Relaxed structures: Ag3AuSe2

The amount of Bi in Ag3AuSe2 was varied, by putting it in place of one Se atom in cells of 48 and 24 atoms. In each cell the atoms and the lattice relaxed.

Ag3AuSe2 (I4132), relaxed in SG4 (VASP):
{"group": "I4_132", "cell": {"a": 9.831}, "sites": [["Ag", "24f", 0, 0.25, 0.3695], ["Au", "8a", 0.125, 0.125, 0.125], ["Se", "16e", 0.021, 0.479, 0.521]]}

Ag3AuSe2 (I4132), relaxed in r2SCAN+SOC (our DFT code):
{"group": "I4_132", "cell": {"a": 10.027}, "sites": [["Ag", "24f", 0, 0.25, 0.3706], ["Au", "8a", 0.125, 0.125, 0.125], ["Se", "16e", 0.0175, 0.4825, 0.5175]]}

Ag3AuSe2 (I4132), relaxed in HSE06 (our DFT code):
{"group": "I4_132", "cell": {"a": 10.099}, "sites": [["Ag", "24f", 0, 0.25, 0.3742], ["Au", "8a", 0.125, 0.125, 0.125], ["Se", "16e", 0.0156, 0.4844, 0.5156]]}

Bi substituting for Se in Ag3AuSe2 (I4132), 6.25% Bi, relaxed in r2SCAN (our DFT code):
{"group": "R3", "cell": {"a": 14.23, "c": 17.441}, "sites": [["Ag", "9b", 0.0422, 0.8316, 0.2103], ["Ag", "9b", 0.0446, 0.8235, 0.7123], ["Ag", "9b", 0.0447, 0.2053, 0.9568], ["Ag", "9b", 0.0448, 0.2094, 0.4578], ["Ag", "9b", 0.1634, 0.7056, 0.2079], ["Ag", "9b", 0.1655, 0.7049, 0.7084], ["Ag", "9b", 0.1688, 0.4618, 0.96], ["Ag", "9b", 0.1755, 0.4666, 0.4606], ["Au", "3a", 0, 0, 0.3713], ["Au", "3a", 0, 0, 0.8715], ["Au", "9b", 0.0824, 0.6667, 0.5437], ["Au", "9b", 0.0861, 0.6686, 0.0424], ["Bi", "3a", 0, 0, 0.7125], ["Se", "3a", 0, 0, 0.0183], ["Se", "3a", 0, 0, 0.2298], ["Se", "3a", 0, 0, 0.5124], ["Se", "9b", 0.008, 0.4842, 0.2552], ["Se", "9b", 0.0102, 0.4854, 0.7555], ["Se", "9b", 0.1566, 0.3438, 0.3277], ["Se", "9b", 0.1596, 0.3496, 0.8296]]}

Bi substituting for Se in Ag3AuSe2 (I4132), 6.25% Bi, relaxed in PBEsol (our DFT code):
{"group": "R3", "cell": {"a": 13.95, "c": 17.149}, "sites": [["Ag", "9b", 0.0396, 0.8297, 0.2102], ["Ag", "9b", 0.0422, 0.8207, 0.7144], ["Ag", "9b", 0.0425, 0.2036, 0.9572], ["Ag", "9b", 0.0448, 0.209, 0.4571], ["Ag", "9b", 0.1617, 0.7053, 0.2068], ["Ag", "9b", 0.165, 0.7056, 0.7096], ["Ag", "9b", 0.1694, 0.462, 0.961], ["Ag", "9b", 0.1763, 0.4656, 0.4602], ["Au", "3a", 0, 0, 0.3656], ["Au", "3a", 0, 0, 0.8688], ["Au", "9b", 0.0011, 0.7513, 0.8788], ["Au", "9b", 0.0881, 0.6702, 0.0418], ["Bi", "3a", 0, 0, 0.7045], ["Se", "3a", 0, 0, 0.0186], ["Se", "3a", 0, 0, 0.2211], ["Se", "3a", 0, 0, 0.5096], ["Se", "9b", 0.0121, 0.485, 0.2577], ["Se", "9b", 0.0143, 0.4846, 0.7576], ["Se", "9b", 0.1524, 0.3479, 0.8304], ["Se", "9b", 0.1551, 0.3458, 0.3276]]}

Bi substituting for Se in Ag3AuSe2 (I4132), 6.25% Bi, relaxed in SG4 (VASP):
{"group": "R3", "cell": {"a": 13.924, "c": 17.114}, "sites": [["Ag", "9b", 0.0395, 0.8294, 0.2107], ["Ag", "9b", 0.042, 0.8205, 0.7144], ["Ag", "9b", 0.0426, 0.2036, 0.957], ["Ag", "9b", 0.0445, 0.2086, 0.457], ["Ag", "9b", 0.1619, 0.7051, 0.2074], ["Ag", "9b", 0.1648, 0.7053, 0.7095], ["Ag", "9b", 0.1693, 0.4615, 0.961], ["Ag", "9b", 0.1758, 0.4654, 0.4601], ["Au", "3a", 0, 0, 0.3651], ["Au", "3a", 0, 0, 0.8682], ["Au", "9b", 0.0007, 0.7512, 0.8787], ["Au", "9b", 0.0883, 0.6701, 0.0423], ["Bi", "3a", 0, 0, 0.7029], ["Se", "3a", 0, 0, 0.0184], ["Se", "3a", 0, 0, 0.2202], ["Se", "3a", 0, 0, 0.5094], ["Se", "9b", 0.0126, 0.4846, 0.2579], ["Se", "9b", 0.0148, 0.4846, 0.758], ["Se", "9b", 0.1524, 0.3482, 0.8302], ["Se", "9b", 0.1547, 0.3459, 0.3278]]}

Bi substituting for Se in Ag3AuSe2 (I4132), 6.25% Bi, relaxed in r2SCAN+SOC (our DFT code):
{"group": "R3", "cell": {"a": 14.214, "c": 17.437}, "sites": [["Ag", "9b", 0.0411, 0.8307, 0.21], ["Ag", "9b", 0.0423, 0.8207, 0.7136], ["Ag", "9b", 0.0433, 0.2045, 0.9567], ["Ag", "9b", 0.045, 0.2091, 0.4577], ["Ag", "9b", 0.1625, 0.706, 0.2068], ["Ag", "9b", 0.1655, 0.705, 0.709], ["Ag", "9b", 0.1697, 0.4623, 0.9604], ["Ag", "9b", 0.1761, 0.4657, 0.4612], ["Au", "3a", 0, 0, 0.3691], ["Au", "3a", 0, 0, 0.8704], ["Au", "9b", 0.0009, 0.7502, 0.8775], ["Au", "9b", 0.087, 0.6694, 0.0418], ["Bi", "3a", 0, 0, 0.7107], ["Se", "3a", 0, 0, 0.017], ["Se", "3a", 0, 0, 0.2276], ["Se", "3a", 0, 0, 0.5102], ["Se", "9b", 0.0097, 0.487, 0.2563], ["Se", "9b", 0.0109, 0.4859, 0.7558], ["Se", "9b", 0.1565, 0.3436, 0.3283], ["Se", "9b", 0.1565, 0.3475, 0.8302]]}

Bi substituting for Se in Ag3AuSe2 (I4132), 6.25% Bi, relaxed in HSE06 (our DFT code):
{"group": "R3", "cell": {"a": 14.313, "c": 17.532}, "sites": [["Ag", "9b", 0.0425, 0.8327, 0.2097], ["Ag", "9b", 0.0428, 0.2073, 0.9582], ["Ag", "9b", 0.0433, 0.2106, 0.4591], ["Ag", "9b", 0.0458, 0.8247, 0.7114], ["Ag", "9b", 0.1661, 0.7068, 0.2095], ["Ag", "9b", 0.1673, 0.4609, 0.9597], ["Ag", "9b", 0.1687, 0.7061, 0.7103], ["Ag", "9b", 0.1731, 0.4659, 0.4593], ["Au", "3a", 0, 0, 0.3694], ["Au", "3a", 0, 0, 0.8686], ["Au", "9b", 0.0013, 0.7512, 0.8765], ["Au", "9b", 0.0854, 0.6683, 0.0426], ["Bi", "3a", 0, 0, 0.7112], ["Se", "3a", 0, 0, 0.0133], ["Se", "3a", 0, 0, 0.2295], ["Se", "3a", 0, 0, 0.5091], ["Se", "9b", 0.007, 0.487, 0.2548], ["Se", "9b", 0.0094, 0.4875, 0.7556], ["Se", "9b", 0.1575, 0.3429, 0.3291], ["Se", "9b", 0.1589, 0.3482, 0.8305]]}

Bi substituting for Se in Ag3AuSe2 (I4132), 12.5% Bi, relaxed in r2SCAN (our DFT code):
{"group": "R3", "cell": {"a": 14.219, "c": 8.793}, "sites": [["Ag", "9b", 0.0447, 0.2219, 0.5733], ["Ag", "9b", 0.0458, 0.8369, 0.084], ["Ag", "9b", 0.1654, 0.4613, 0.5818], ["Ag", "9b", 0.1738, 0.7062, 0.0785], ["Au", "3a", 0, 0, 0.2662], ["Au", "9b", 0.0862, 0.4181, 0.912], ["Bi", "3a", 0, 0, 0.5802], ["Se", "3a", 0, 0, 0.9774], ["Se", "9b", 0.0079, 0.5248, 0.4889], ["Se", "9b", 0.1597, 0.8112, 0.3402]]}

Bi substituting for Se in Ag3AuSe2 (I4132), 12.5% Bi, relaxed in PBEsol (our DFT code):
{"group": "R3", "cell": {"a": 13.933, "c": 8.654}, "sites": [["Ag", "9b", 0.0428, 0.2224, 0.5723], ["Ag", "9b", 0.0453, 0.8367, 0.0842], ["Ag", "9b", 0.1639, 0.4607, 0.5815], ["Ag", "9b", 0.1734, 0.7064, 0.079], ["Au", "3a", 0, 0, 0.2697], ["Au", "9b", 0.0893, 0.4203, 0.9109], ["Bi", "3a", 0, 0, 0.5928], ["Se", "3a", 0, 0, 0.9769], ["Se", "9b", 0.0111, 0.5296, 0.4849], ["Se", "9b", 0.1571, 0.8077, 0.3408]]}

Bi substituting for Se in Ag3AuSe2 (I4132), 12.5% Bi, relaxed in SG4 (VASP):
{"group": "R3", "cell": {"a": 13.91, "c": 8.626}, "sites": [["Ag", "9b", 0.0421, 0.2222, 0.5715], ["Ag", "9b", 0.0448, 0.8368, 0.0847], ["Ag", "9b", 0.164, 0.4608, 0.5805], ["Ag", "9b", 0.1732, 0.7067, 0.0795], ["Au", "3a", 0, 0, 0.2722], ["Au", "9b", 0.0897, 0.4203, 0.9104], ["Bi", "3a", 0, 0, 0.597], ["Se", "3a", 0, 0, 0.9784], ["Se", "9b", 0.0122, 0.5304, 0.4839], ["Se", "9b", 0.1563, 0.8074, 0.3404]]}

Bi substituting for Se in Ag3AuSe2 (I4132), 12.5% Bi, relaxed in r2SCAN+SOC (our DFT code):
{"group": "R3", "cell": {"a": 14.215, "c": 8.778}, "sites": [["Ag", "9b", 0.0428, 0.2218, 0.5732], ["Ag", "9b", 0.0452, 0.8368, 0.0839], ["Ag", "9b", 0.1646, 0.4606, 0.5819], ["Ag", "9b", 0.1744, 0.7073, 0.0783], ["Au", "3a", 0, 0, 0.268], ["Au", "9b", 0.0874, 0.4191, 0.9122], ["Bi", "3a", 0, 0, 0.5837], ["Se", "3a", 0, 0, 0.9801], ["Se", "9b", 0.0088, 0.5244, 0.4871], ["Se", "9b", 0.158, 0.8114, 0.3394]]}
